Crystal record: Ta2NbBiO10 (Pm)

This crystal was built from Ta2NbVO10 (Pm; itself made from Ta2O5 by substitution) by replacing V by Bi.

PBE: plane-wave DFT, gave the structure
PET-OMat-S: machine-learned potential, relaxed for itself
r2SCAN: meta-GGA DFT, relaxed for itself

Computing times, on virtual CPUs of a shared Intel Xeon (Granite Rapids) server
Method | k-points | One run
PBE | 8×8×3 | 2.2 min on 2 CPUs
r2SCAN | 8×8×3 | 2.9 min on 2 CPUs
PET-OMat-S | n/a | under 1 s on 1 CPU
One run is the wall time to compute the 14-atom cell from scratch, at fixed geometry with those k-points, plus any analysis of its bands, orbitals and charges, which differs between methods.

A machine-learned potential finds that this structure, once disturbed, distorts and gains at least 14 meV per atom. The density of states is a broadened average over interpolated bands, and can be 20% or more from the value at the Fermi level itself. The orbitals' densities at the program's own Fermi level add up to more than the PBE density of states. Two such values in three are over 10% too low, and some by half. Spin-orbit coupling is left out of the properties listed below, though the crystal holds Bi.

Method | Band gap (eV) | Formation energy (eV/atom) | Volume per atom (Å³) | Density of states within 0.4 eV of E_F (states/eV per atom)
PBE | 0.00 | −2.207 | 14.87 | 0.14
PET-OMat-S | n/a | n/a | 15.07 | n/a
r2SCAN | 0.13 | −2.402 | 14.42 | n/a

It has no band gap in PBE, and the states at the Fermi level are mainly O p.

At 0 K, PET-OMat-S finds a vibration that is very soft or unstable.

The crystal is monoclinic, Pm (No. 6), with a = 3.963 Å, b = 3.911 Å, c = 13.434 Å, β = 90.1°. Its sites are O 1b (0.993, 1/2, 0.2027), 1a (0.005, 0, 0.3274), 1a (0.004, 0, 0.6825), 1b (0.996, 1/2, 0.8107), 1a (0.489, 0, 0.8421), 1b (0.511, 1/2, 0.6504), 1b (0.506, 1/2, 0.3611), 1b (0.005, 1/2, 0.5073), 1a (0.990, 0, 0.9882), 1a (0.489, 0, 0.1099); Bi 1a (0.988, 0, 0.1472); Nb 1a (0.942, 0, 0.8512); Ta 1b (0.036, 1/2, 0.3674), 1b (0.045, 1/2, 0.6519).